Relaxed structures: MgCdZnO3

A uniaxial stress strained MgCdZnO3 along [0001]. Positive strain is tensile. Indices refer to the conventional cell of the ordered crystal (P-3m1). The atoms and the rest of the lattice relaxed, so that the only stress is the imposed one.

MgCdZnO3 (P-3m1), relaxed in r2SCAN (our DFT code):
{"group": "P-3m1", "cell": {"a": 3.096, "c": 15.402}, "sites": [["Cd", "2d", "1/3", "2/3", 0.3284], ["Mg", "1a", 0, 0, 0], ["Mg", "1b", 0, 0, 0.5], ["O", "2c", 0, 0, 0.2322], ["O", "2d", "1/3", "2/3", 0.0759], ["O", "2d", "1/3", "2/3", 0.5748], ["Zn", "2d", "1/3", "2/3", 0.8444]]}

MgCdZnO3 (P-3m1), relaxed in PBEsol (our DFT code):
{"group": "P-3m1", "cell": {"a": 3.095, "c": 15.372}, "sites": [["Cd", "2d", "1/3", "2/3", 0.3284], ["Mg", "1a", 0, 0, 0], ["Mg", "1b", 0, 0, 0.5], ["O", "2c", 0, 0, 0.232], ["O", "2d", "1/3", "2/3", 0.0761], ["O", "2d", "1/3", "2/3", 0.5748], ["Zn", "2d", "1/3", "2/3", 0.8443]]}

MgCdZnO3 (P-3m1), relaxed in r2SCAN+D4 (our DFT code):
{"group": "P-3m1", "cell": {"a": 3.086, "c": 15.364}, "sites": [["Cd", "2d", "1/3", "2/3", 0.3284], ["Mg", "1a", 0, 0, 0], ["Mg", "1b", 0, 0, 0.5], ["O", "2c", 0, 0, 0.2321], ["O", "2d", "1/3", "2/3", 0.0758], ["O", "2d", "1/3", "2/3", 0.5747], ["Zn", "2d", "1/3", "2/3", 0.8446]]}

MgCdZnO3 (P-3m1), relaxed in r2SCAN-L (VASP):
{"group": "P-3m1", "cell": {"a": 3.107, "c": 15.491}, "sites": [["Cd", "2d", "1/3", "2/3", 0.3286], ["Mg", "1a", 0, 0, 0], ["Mg", "1b", 0, 0, 0.5], ["O", "2c", 0, 0, 0.2317], ["O", "2d", "1/3", "2/3", 0.0748], ["O", "2d", "1/3", "2/3", 0.5737], ["Zn", "2d", "1/3", "2/3", 0.8451]]}

MgCdZnO3 (P-3m1), -1% uniaxial strain along [0001], relaxed in r2SCAN (our DFT code):
{"group": "P-3m1", "cell": {"a": 3.105, "c": 15.248}, "sites": [["Cd", "2d", "1/3", "2/3", 0.3283], ["Mg", "1a", 0, 0, 0], ["Mg", "1b", 0, 0, 0.5], ["O", "2c", 0, 0, 0.2321], ["O", "2d", "1/3", "2/3", 0.076], ["O", "2d", "1/3", "2/3", 0.5748], ["Zn", "2d", "1/3", "2/3", 0.8445]]}

MgCdZnO3 (P-3m1), -1% uniaxial strain along [0001], relaxed in PBEsol (our DFT code):
{"group": "P-3m1", "cell": {"a": 3.104, "c": 15.218}, "sites": [["Cd", "2d", "1/3", "2/3", 0.3283], ["Mg", "1a", 0, 0, 0], ["Mg", "1b", 0, 0, 0.5], ["O", "2c", 0, 0, 0.232], ["O", "2d", "1/3", "2/3", 0.0762], ["O", "2d", "1/3", "2/3", 0.5749], ["Zn", "2d", "1/3", "2/3", 0.8443]]}

MgCdZnO3 (P-3m1), -1% uniaxial strain along [0001], relaxed in r2SCAN+D4 (our DFT code):
{"group": "P-3m1", "cell": {"a": 3.095, "c": 15.21}, "sites": [["Cd", "2d", "1/3", "2/3", 0.3283], ["Mg", "1a", 0, 0, 0], ["Mg", "1b", 0, 0, 0.5], ["O", "2c", 0, 0, 0.232], ["O", "2d", "1/3", "2/3", 0.0758], ["O", "2d", "1/3", "2/3", 0.5747], ["Zn", "2d", "1/3", "2/3", 0.8446]]}

MgCdZnO3 (P-3m1), -1% uniaxial strain along [0001], relaxed in r2SCAN-L (VASP):
{"group": "P-3m1", "cell": {"a": 3.116, "c": 15.336}, "sites": [["Cd", "2d", "1/3", "2/3", 0.3285], ["Mg", "1a", 0, 0, 0], ["Mg", "1b", 0, 0, 0.5], ["O", "2c", 0, 0, 0.2316], ["O", "2d", "1/3", "2/3", 0.0748], ["O", "2d", "1/3", "2/3", 0.5737], ["Zn", "2d", "1/3", "2/3", 0.8452]]}

MgCdZnO3 (P-3m1), -2% uniaxial strain along [0001], relaxed in r2SCAN (our DFT code):
{"group": "P-3m1", "cell": {"a": 3.114, "c": 15.094}, "sites": [["Cd", "2d", "1/3", "2/3", 0.3282], ["Mg", "1a", 0, 0, 0], ["Mg", "1b", 0, 0, 0.5], ["O", "2c", 0, 0, 0.232], ["O", "2d", "1/3", "2/3", 0.076], ["O", "2d", "1/3", "2/3", 0.5749], ["Zn", "2d", "1/3", "2/3", 0.8445]]}

MgCdZnO3 (P-3m1), -2% uniaxial strain along [0001], relaxed in PBEsol (our DFT code):
{"group": "P-3m1", "cell": {"a": 3.114, "c": 15.064}, "sites": [["Cd", "2d", "1/3", "2/3", 0.3282], ["Mg", "1a", 0, 0, 0], ["Mg", "1b", 0, 0, 0.5], ["O", "2c", 0, 0, 0.2319], ["O", "2d", "1/3", "2/3", 0.0762], ["O", "2d", "1/3", "2/3", 0.5749], ["Zn", "2d", "1/3", "2/3", 0.8443]]}

MgCdZnO3 (P-3m1), -2% uniaxial strain along [0001], relaxed in r2SCAN+D4 (our DFT code):
{"group": "P-3m1", "cell": {"a": 3.105, "c": 15.056}, "sites": [["Cd", "2d", "1/3", "2/3", 0.3282], ["Mg", "1a", 0, 0, 0], ["Mg", "1b", 0, 0, 0.5], ["O", "2c", 0, 0, 0.2319], ["O", "2d", "1/3", "2/3", 0.0759], ["O", "2d", "1/3", "2/3", 0.5747], ["Zn", "2d", "1/3", "2/3", 0.8446]]}

MgCdZnO3 (P-3m1), -2% uniaxial strain along [0001], relaxed in r2SCAN-L (VASP):
{"group": "P-3m1", "cell": {"a": 3.125, "c": 15.181}, "sites": [["Cd", "2d", "1/3", "2/3", 0.3285], ["Mg", "1a", 0, 0, 0], ["Mg", "1b", 0, 0, 0.5], ["O", "2c", 0, 0, 0.2315], ["O", "2d", "1/3", "2/3", 0.0749], ["O", "2d", "1/3", "2/3", 0.5738], ["Zn", "2d", "1/3", "2/3", 0.8452]]}

MgCdZnO3 (P-3m1), -3% uniaxial strain along [0001], relaxed in r2SCAN (our DFT code):
{"group": "P-3m1", "cell": {"a": 3.123, "c": 14.94}, "sites": [["Cd", "2d", "1/3", "2/3", 0.3281], ["Mg", "1a", 0, 0, 0], ["Mg", "1b", 0, 0, 0.5], ["O", "2c", 0, 0, 0.2319], ["O", "2d", "1/3", "2/3", 0.076], ["O", "2d", "1/3", "2/3", 0.5749], ["Zn", "2d", "1/3", "2/3", 0.8445]]}

MgCdZnO3 (P-3m1), -3% uniaxial strain along [0001], relaxed in PBEsol (our DFT code):
{"group": "P-3m1", "cell": {"a": 3.124, "c": 14.91}, "sites": [["Cd", "2d", "1/3", "2/3", 0.3282], ["Mg", "1a", 0, 0, 0], ["Mg", "1b", 0, 0, 0.5], ["O", "2c", 0, 0, 0.2318], ["O", "2d", "1/3", "2/3", 0.0762], ["O", "2d", "1/3", "2/3", 0.575], ["Zn", "2d", "1/3", "2/3", 0.8444]]}

MgCdZnO3 (P-3m1), -3% uniaxial strain along [0001], relaxed in r2SCAN+D4 (our DFT code):
{"group": "P-3m1", "cell": {"a": 3.114, "c": 14.903}, "sites": [["Cd", "2d", "1/3", "2/3", 0.3281], ["Mg", "1a", 0, 0, 0], ["Mg", "1b", 0, 0, 0.5], ["O", "2c", 0, 0, 0.2318], ["O", "2d", "1/3", "2/3", 0.0759], ["O", "2d", "1/3", "2/3", 0.5748], ["Zn", "2d", "1/3", "2/3", 0.8446]]}

MgCdZnO3 (P-3m1), -3% uniaxial strain along [0001], relaxed in r2SCAN-L (VASP):
{"group": "P-3m1", "cell": {"a": 3.133, "c": 15.026}, "sites": [["Cd", "2d", "1/3", "2/3", 0.3284], ["Mg", "1a", 0, 0, 0], ["Mg", "1b", 0, 0, 0.5], ["O", "2c", 0, 0, 0.2315], ["O", "2d", "1/3", "2/3", 0.0749], ["O", "2d", "1/3", "2/3", 0.5738], ["Zn", "2d", "1/3", "2/3", 0.8451]]}

MgCdZnO3 (P-3m1), -3% uniaxial strain along [0001], other dimensions held, relaxed in r2SCAN (our DFT code):
{"group": "P-3m1", "cell": {"a": 3.096, "c": 14.94}, "sites": [["Cd", "2d", "1/3", "2/3", 0.3282], ["Mg", "1a", 0, 0, 0], ["Mg", "1b", 0, 0, 0.5], ["O", "2c", 0, 0, 0.2318], ["O", "2d", "1/3", "2/3", 0.0758], ["O", "2d", "1/3", "2/3", 0.5747], ["Zn", "2d", "1/3", "2/3", 0.8447]]}

MgCdZnO3 (P-3m1), -3% uniaxial strain along [0001], other dimensions held, relaxed in PBEsol (our DFT code):
{"group": "P-3m1", "cell": {"a": 3.095, "c": 14.91}, "sites": [["Cd", "2d", "1/3", "2/3", 0.3282], ["Mg", "1a", 0, 0, 0], ["Mg", "1b", 0, 0, 0.5], ["O", "2c", 0, 0, 0.2316], ["O", "2d", "1/3", "2/3", 0.076], ["O", "2d", "1/3", "2/3", 0.5747], ["Zn", "2d", "1/3", "2/3", 0.8446]]}

MgCdZnO3 (P-3m1), -3% uniaxial strain along [0001], other dimensions held, relaxed in r2SCAN+D4 (our DFT code):
{"group": "P-3m1", "cell": {"a": 3.086, "c": 14.903}, "sites": [["Cd", "2d", "1/3", "2/3", 0.3282], ["Mg", "1a", 0, 0, 0], ["Mg", "1b", 0, 0, 0.5], ["O", "2c", 0, 0, 0.2316], ["O", "2d", "1/3", "2/3", 0.0757], ["O", "2d", "1/3", "2/3", 0.5746], ["Zn", "2d", "1/3", "2/3", 0.8449]]}

MgCdZnO3 (P-3m1), -3% uniaxial strain along [0001], other dimensions held, relaxed in r2SCAN-L (VASP):
{"group": "P-3m1", "cell": {"a": 3.107, "c": 15.026}, "sites": [["Cd", "2d", "1/3", "2/3", 0.3284], ["Mg", "1a", 0, 0, 0], ["Mg", "1b", 0, 0, 0.5], ["O", "2c", 0, 0, 0.2313], ["O", "2d", "1/3", "2/3", 0.0747], ["O", "2d", "1/3", "2/3", 0.5736], ["Zn", "2d", "1/3", "2/3", 0.8453]]}
